Monoclinic Pt5Ge from first principles

The starting structure is a calculated one, made by putting other elements into a structure from the Materials Project or the Crystallography Open Database and relaxing it with the learned potential PET-OMat.

The geometry is from r2SCAN (our DFT code, 500 eV cutoff) under symmetry constraints. Single-point runs followed with the hybrid HSE06 (our DFT code). Values from PBEsol (our DFT code) follow a separate relaxation.

Computing times, on virtual CPUs of a shared AMD EPYC server
Method | k-points | One run
r2SCAN (our DFT code) | 7×7×4 | 74 s on 2 CPUs
r2SCAN (VASP) | 7×7×4 | not given
PBEsol (our DFT code) | 7×7×4 | 88 s on 1 CPU
r2SCAN+SOC (our DFT code) | 7×7×4 | 2.5 min on 4 CPUs
HSE06 (our DFT code) | 7×7×4 | 3.3 min on 8 CPUs
HSEsol (our DFT code) | 7×7×4 | 1.8 min on 8 CPUs
One run is the wall time to compute the 12-atom cell from scratch, at fixed geometry with those k-points, plus any analysis of its bands, orbitals and charges, which differs between methods.

HSE06 tends to make a metal's bands too wide and its moments too large, so a GGA is often nearer to measurement. The density of states is a broadened average over interpolated bands, and can be 20% or more from the value at the Fermi level itself.

The crystal is monoclinic (C2/m). Its primitive cell in extended XYZ format, in Å:
12
Lattice="2.7866 -3.8168 0.0081 2.7866 3.8168 0.0081 -0.9691 0 8.643" pbc="T T T"
Ge 1.057 0 1.783
Ge 3.547 0 6.876
Pt 2.787 -2.4 0.008
Pt 2.787 2.4 0.008
Pt 0.932 0 4.394
Pt 3.672 0 4.265
Pt 1.113 0 7.392
Pt 3.492 0 1.267
Pt 2.305 -1.98 5.836
Pt 2.299 1.98 2.823
Pt 2.299 -1.98 2.823
Pt 2.305 1.98 5.836

At 0 K, PBEsol finds no imaginary vibration at the zone centre.

Property | Method and value
Formation energy (eV/atom) | r2SCAN gives −0.198, PBEsol gives −0.206
Volume per atom (Å³) | r2SCAN gives 15.33, PBEsol gives 15.07
Bulk modulus (GPa) | PBEsol gives 251
Density of states within 0.4 eV of E_F (states/eV per atom) | r2SCAN gives 0.73, HSE06 gives 0.53, PBEsol gives 0.78
Shear modulus (GPa) | PBEsol gives 58
Debye temperature from elasticity (K) | PBEsol gives 237

It has no band gap in r2SCAN, and the states at the Fermi level are mainly Pt d. It has none in HSE06 or HSEsol either.